Relaxed structures: MgYNi2Ga2

Films of MgYNi2Ga2 with (11-20) faces were cut to different thicknesses. Each has the bulk's composition, and bare surfaces. The in-plane lattice was held at the bulk's, and all atoms relaxed.

The (11-20) surface of MgYNi2Ga2 (P-3m1), 4.2 Å film, relaxed in r2SCAN (VASP):
12
Lattice="6.6088 0 0 0 7.2142 0 0 0 15.0798" pbc="T T F"
Ga 2.241 0.809 6.19
Mg 3.304 3.607 6.174
Ga 4.368 6.405 6.19
Ni 4.492 1.436 7.011
Y 0 3.607 7.015
Ni 2.117 5.778 7.011
Y 0 0 8.065
Ni 2.117 2.171 8.069
Ni 4.492 5.044 8.069
Mg 3.304 0 8.906
Ga 4.368 2.798 8.89
Ga 2.241 4.416 8.89

The (11-20) surface of MgYNi2Ga2 (P-3m1), 4.2 Å film, relaxed in PBEsol (VASP):
12
Lattice="6.5031 0 0 0 7.2047 0 0 0 15.0798" pbc="T T F"
Mg 3.252 3.602 6.149
Ga 2.178 0.818 6.172
Ga 4.325 6.387 6.172
Ni 4.424 1.43 7.004
Y 0 3.602 7.004
Ni 2.079 5.775 7.004
Y 0 0 8.076
Ni 2.079 2.173 8.076
Ni 4.424 5.032 8.076
Mg 3.252 0 8.931
Ga 4.325 2.784 8.908
Ga 2.178 4.42 8.908

The (11-20) surface of MgYNi2Ga2 (P-3m1), 6.2 Å film, relaxed in r2SCAN (VASP):
18
Lattice="6.6088 0 0 0 7.2142 0 0 0 17.1597" pbc="T T F"
Mg 3.304 3.607 6.297
Ga 1.95 1.156 6.417
Ga 4.659 6.059 6.417
Ni 4.347 1.18 6.593
Ni 2.262 6.034 6.593
Y 0 3.607 6.791
Y 0 0 8.58
Mg 3.304 0 8.58
Ni 1.878 2.373 8.58
Ga 4.535 2.437 8.58
Ga 2.074 4.777 8.58
Ni 4.731 4.841 8.58
Y 0 3.607 10.369
Ni 4.347 1.18 10.567
Ni 2.262 6.034 10.567
Ga 1.95 1.156 10.743
Ga 4.659 6.059 10.743
Mg 3.304 3.607 10.863

The (11-20) surface of MgYNi2Ga2 (P-3m1), 6.2 Å film, relaxed in PBEsol (VASP):
18
Lattice="6.5031 0 0 0 7.2047 0 0 0 17.1597" pbc="T T F"
Mg 3.252 3.602 6.233
Ga 1.908 1.141 6.411
Ga 4.595 6.064 6.411
Ni 4.319 1.202 6.593
Ni 2.184 6.003 6.593
Y 0 3.602 6.811
Y 0 0 8.58
Mg 3.252 0 8.58
Ni 1.801 2.356 8.58
Ga 4.422 2.462 8.58
Ga 2.081 4.743 8.58
Ni 4.702 4.848 8.58
Y 0 3.602 10.348
Ni 4.319 1.202 10.567
Ni 2.184 6.003 10.567
Ga 1.908 1.141 10.749
Ga 4.595 6.064 10.749
Mg 3.252 3.602 10.927

The (11-20) surface of MgYNi2Ga2 (P-3m1), 8.3 Å film, relaxed in r2SCAN (VASP):
24
Lattice="6.6088 0 0 0 7.2142 0 0 0 19.2395" pbc="T T F"
Ga 1.985 1.165 6.418
Mg 3.304 3.607 6.367
Ga 4.623 6.049 6.418
Ni 4.374 1.158 6.621
Ni 2.234 6.056 6.621
Y 0 3.607 6.746
Ni 1.967 2.401 8.536
Ni 4.642 4.813 8.536
Y 0 0 8.561
Mg 3.304 0 8.647
Ga 4.649 2.399 8.581
Ga 1.959 4.815 8.581
Mg 3.304 3.607 10.593
Ga 1.959 1.208 10.659
Ni 4.642 1.206 10.703
Y 0 3.607 10.679
Ni 1.967 6.008 10.703
Ga 4.649 6.007 10.659
Y 0 0 12.494
Ni 2.234 2.449 12.618
Ni 4.374 4.766 12.618
Ga 4.623 2.442 12.821
Ga 1.985 4.772 12.821
Mg 3.304 0 12.873

The (11-20) surface of MgYNi2Ga2 (P-3m1), 8.3 Å film, relaxed in PBEsol (VASP):
24
Lattice="6.5031 0 0 0 7.2047 0 0 0 19.2395" pbc="T T F"
Ga 1.977 1.147 6.407
Mg 3.252 3.602 6.362
Ga 4.526 6.058 6.407
Ni 4.396 1.194 6.626
Ni 2.107 6.011 6.626
Y 0 3.602 6.74
Y 0 0 8.532
Ni 1.905 2.387 8.528
Ni 4.598 4.818 8.528
Mg 3.252 0 8.631
Ga 4.598 2.411 8.601
Ga 1.905 4.794 8.601
Ga 1.905 1.191 10.638
Mg 3.252 3.602 10.609
Ga 4.598 6.013 10.638
Ni 4.598 1.215 10.712
Y 0 3.602 10.707
Ni 1.905 5.989 10.712
Y 0 0 12.499
Ni 2.107 2.409 12.613
Ni 4.396 4.796 12.613
Ga 4.526 2.455 12.833
Ga 1.977 4.749 12.833
Mg 3.252 0 12.877
